Relaxed structures: TaWMo2N4

One point defect at a time was put into TaWMo2N4: Mo vacancy (site 1 of 2); W-on-Mo antisite (site 2 of 2); N interstitial. The perfect cell has 24 atoms. Its lattice was held, and the atoms relaxed.

TaWMo2N4 (C2), relaxed in r2SCAN+SOC:
{"group": "C2", "cell": {"a": 5.732, "b": 9.956, "c": 2.885, "beta": 90.0}, "sites": [["Mo", "2a", 0, 0.254, 0], ["Mo", "2b", 0, 0.4988, 0.5], ["N", "4c", 0.2391, 0.9157, 0], ["N", "4c", 0.2465, 0.6668, 0.4997], ["Ta", "2b", 0, 0.002, 0.5], ["W", "2a", 0, 0.7469, 0]]}

A neutral Mo vacancy (site 1 of 2) in TaWMo2N4 (C2), 24-atom cell, relaxed in r2SCAN:
23
Lattice="-2.8857 5.7319 0 2.8857 2.8659 -4.9776 -2.8857 -2.8659 -4.9776" pbc="T T T"
Mo -1.443 2.866 -9.944
Mo -2.868 2.85 -7.502
Mo -0.018 2.882 -7.502
W 0 0 -7.439
N -1.404 -1.345 -6.621
N -1.429 1.397 -6.635
N -1.456 4.335 -6.635
N -1.482 7.077 -6.621
Ta -4.321 2.861 -5.029
Ta -1.443 2.866 -5.009
Ta 1.435 2.871 -5.029
Mo -1.418 -0.013 -4.934
Mo -1.468 5.745 -4.934
N -2.873 -1.463 -4.162
N -0.002 1.519 -4.158
N -2.884 4.213 -4.158
N -0.013 7.195 -4.162
N -2.874 1.454 -4.134
N -0.012 4.278 -4.134
W 0.012 2.793 -2.45
W -2.898 2.939 -2.45
N -1.464 1.525 -1.647
N -1.422 4.207 -1.647

A neutral Mo vacancy (site 1 of 2) in TaWMo2N4 (C2), 24-atom cell, relaxed in PBEsol:
23
Lattice="-2.8697 5.6977 0 2.8697 2.8488 -4.9581 -2.8697 -2.8488 -4.9581" pbc="T T T"
Mo -1.435 2.849 -9.907
Mo -2.854 2.831 -7.469
Mo -0.016 2.866 -7.469
W 0 0 -7.411
N -1.398 -1.343 -6.595
N -1.422 1.393 -6.612
N -1.448 4.305 -6.612
N -1.472 7.041 -6.595
Ta -4.296 2.844 -5.007
Ta -1.435 2.849 -4.989
Ta 1.426 2.853 -5.007
Mo -1.409 -0.011 -4.916
Mo -1.461 5.708 -4.916
N -2.857 -1.448 -4.146
N -2.857 1.435 -4.118
N -0.003 1.498 -4.137
N -2.867 4.2 -4.137
N -0.013 4.263 -4.118
N -0.013 7.145 -4.146
W 0.012 2.777 -2.442
W -2.882 2.921 -2.442
N -1.455 1.508 -1.642
N -1.415 4.19 -1.642

A neutral Mo vacancy (site 1 of 2) in TaWMo2N4 (C2), 24-atom cell, relaxed in r2SCAN+SOC:
23
Lattice="-2.885 5.7316 0 2.885 2.8658 -4.9778 -2.885 -2.8658 -4.9778" pbc="T T T"
Mo -1.443 2.866 -9.945
Mo -2.867 2.85 -7.502
Mo -0.018 2.882 -7.502
W 0 0 -7.439
N -1.404 -1.345 -6.622
N -1.429 1.397 -6.635
N -1.456 4.335 -6.635
N -1.481 7.077 -6.622
Ta -4.319 2.861 -5.029
Ta -1.443 2.866 -5.009
Ta 1.434 2.87 -5.029
Mo -1.418 -0.013 -4.934
Mo -1.467 5.745 -4.934
N -2.873 -1.463 -4.163
N -0.002 1.518 -4.158
N -2.883 4.213 -4.158
N -0.012 7.195 -4.163
N -2.874 1.454 -4.134
N -0.011 4.278 -4.134
W 0.012 2.793 -2.45
W -2.897 2.939 -2.45
N -1.463 1.524 -1.647
N -1.422 4.208 -1.647

A neutral W-on-Mo antisite (site 2 of 2) in TaWMo2N4 (C2), 24-atom cell, relaxed in r2SCAN:
24
Lattice="-2.8857 5.7319 0 2.8857 2.8659 -4.9776 -2.8857 -2.8659 -4.9776" pbc="T T T"
N 0.001 1.37 -9.114
N -2.9 4.342 -9.126
Mo -2.89 2.867 -7.495
Mo 0 2.866 -7.496
W -0.007 0.002 -7.434
N -1.446 -1.413 -6.64
N -1.447 1.416 -6.646
N -1.446 4.343 -6.62
N -1.44 7.12 -6.62
Mo -1.436 -0.002 -4.974
Ta -4.329 2.866 -4.999
Ta -1.442 2.856 -5
Ta 1.442 2.876 -5
W -1.443 5.732 -4.961
Mo 1.436 5.734 -4.974
N 0.016 1.477 -4.151
N -0.016 4.255 -4.151
N -2.887 1.496 -4.137
N -2.872 4.255 -4.148
W -2.879 2.864 -2.456
W 0 2.866 -2.454
Mo -2.882 5.731 -2.518
N -1.439 1.45 -1.668
N -1.44 4.279 -1.662

A neutral W-on-Mo antisite (site 2 of 2) in TaWMo2N4 (C2), 24-atom cell, relaxed in PBEsol:
24
Lattice="-2.8697 5.6977 0 2.8697 2.8488 -4.9581 -2.8697 -2.8488 -4.9581" pbc="T T T"
Mo -1.436 2.851 -9.912
N 0.001 1.374 -9.078
N -2.882 4.307 -9.089
Mo -2.872 2.85 -7.463
Mo 0 2.849 -7.467
W -0.007 0.001 -7.405
N -1.438 -1.409 -6.615
N -1.437 1.409 -6.62
N -1.438 4.31 -6.598
N -1.432 7.085 -6.598
Mo -1.434 -0.002 -4.954
Ta -4.304 2.849 -4.978
Ta -1.434 2.839 -4.979
Ta 1.434 2.858 -4.979
W -1.435 5.698 -4.943
N -2.871 1.474 -4.12
N 0.013 1.458 -4.133
N -2.858 4.239 -4.131
N -0.013 4.239 -4.133
Mo -2.867 5.697 -2.505
W -2.863 2.848 -2.447
W 0 2.849 -2.445
N -1.433 1.44 -1.662
N -1.431 4.258 -1.657

A neutral W-on-Mo antisite (site 2 of 2) in TaWMo2N4 (C2), 24-atom cell, relaxed in r2SCAN+SOC:
24
Lattice="-2.885 5.7316 0 2.885 2.8658 -4.9778 -2.885 -2.8658 -4.9778" pbc="T T T"
N 0.002 1.37 -9.115
N -2.899 4.342 -9.126
Mo -2.888 2.867 -7.496
Mo 0 2.866 -7.496
W -0.007 0.002 -7.435
N -1.445 -1.414 -6.639
N -1.446 1.416 -6.645
N -1.445 4.342 -6.62
N -1.44 7.121 -6.62
Mo -1.436 -0.002 -4.974
Ta -4.328 2.866 -4.999
Ta -1.442 2.856 -5
Ta 1.442 2.875 -5
W -1.443 5.732 -4.961
Mo 1.436 5.733 -4.974
N 0.015 1.477 -4.151
N -0.015 4.255 -4.151
N -2.887 1.496 -4.137
N -2.871 4.256 -4.148
W -2.878 2.864 -2.457
W 0 2.866 -2.454
Mo -2.882 5.731 -2.518
N -1.439 1.449 -1.668
N -1.44 4.28 -1.661

A neutral N interstitial in TaWMo2N4 (C2), 24-atom cell, relaxed in r2SCAN:
25
Lattice="-2.8857 5.7319 0 2.8857 2.8659 -4.9776 -2.8857 -2.8659 -4.9776" pbc="T T T"
Mo -0.079 2.883 -7.63
Mo -2.846 2.764 -7.512
W -2.883 5.532 -7.514
N 1.487 2.042 -6.755
N -1.462 4.076 -6.698
N -1.362 6.465 -6.652
N -1.343 1.303 -6.65
N -4.294 4.27 -6.634
Mo -4.238 -0.007 -4.985
Mo -1.328 -0.049 -4.982
Ta -4.278 2.806 -5.028
Ta -1.4 2.803 -5.022
Ta 1.511 2.941 -4.963
Mo -1.435 5.586 -4.853
N -2.818 1.401 -4.253
N 0.032 7.169 -4.252
N 0.078 1.494 -4.221
N -2.778 -1.543 -4.125
N -2.862 4.142 -4.109
N 0.034 4.207 -4.141
Mo -2.759 5.8 -2.646
W -2.738 2.651 -2.543
W 0.067 2.843 -2.472
N -1.43 4.226 -1.698
N -1.279 1.576 -1.582

A neutral N interstitial in TaWMo2N4 (C2), 24-atom cell, relaxed in PBEsol:
25
Lattice="-2.8697 5.6977 0 2.8697 2.8488 -4.9581 -2.8697 -2.8488 -4.9581" pbc="T T T"
Mo -0.076 2.859 -7.598
Mo -2.832 2.749 -7.483
W -2.866 5.501 -7.481
N 1.482 2.032 -6.731
N -1.45 4.059 -6.673
N -1.339 1.303 -6.628
N -4.269 4.245 -6.604
N -1.35 6.427 -6.624
Mo -4.221 -0.009 -4.968
Mo -1.333 -0.048 -4.966
Ta -4.253 2.791 -5.007
Ta -1.392 2.785 -5.004
Ta 1.501 2.917 -4.941
Mo -1.418 5.553 -4.842
N -2.806 1.386 -4.236
N 0.077 1.465 -4.209
N 0.032 7.115 -4.228
N -2.766 -1.524 -4.108
N -2.843 4.132 -4.093
N 0.035 4.186 -4.122
Mo -2.741 5.768 -2.625
W -2.722 2.64 -2.534
W 0.069 2.824 -2.463
N -1.423 4.206 -1.695
N -1.273 1.556 -1.58

A neutral N interstitial in TaWMo2N4 (C2), 24-atom cell, relaxed in r2SCAN+SOC:
25
Lattice="-2.885 5.7316 0 2.885 2.8658 -4.9778 -2.885 -2.8658 -4.9778" pbc="T T T"
Mo -0.077 2.884 -7.629
Mo -2.846 2.764 -7.511
W -2.882 5.531 -7.515
N 1.487 2.042 -6.754
N -1.343 1.304 -6.651
N -1.46 4.078 -6.695
N -1.363 6.465 -6.652
N -4.292 4.269 -6.634
Mo -4.239 -0.008 -4.985
Mo -1.326 -0.049 -4.981
Ta -4.277 2.805 -5.029
Ta -1.399 2.801 -5.022
Ta 1.511 2.941 -4.962
Mo -1.435 5.585 -4.854
N -2.816 1.399 -4.254
N 0.031 7.169 -4.252
N 0.079 1.493 -4.221
N -2.777 -1.541 -4.126
N -2.86 4.142 -4.11
N 0.034 4.207 -4.141
Mo -2.758 5.8 -2.646
W -2.738 2.651 -2.544
W 0.067 2.843 -2.473
N -1.43 4.226 -1.699
N -1.28 1.575 -1.584
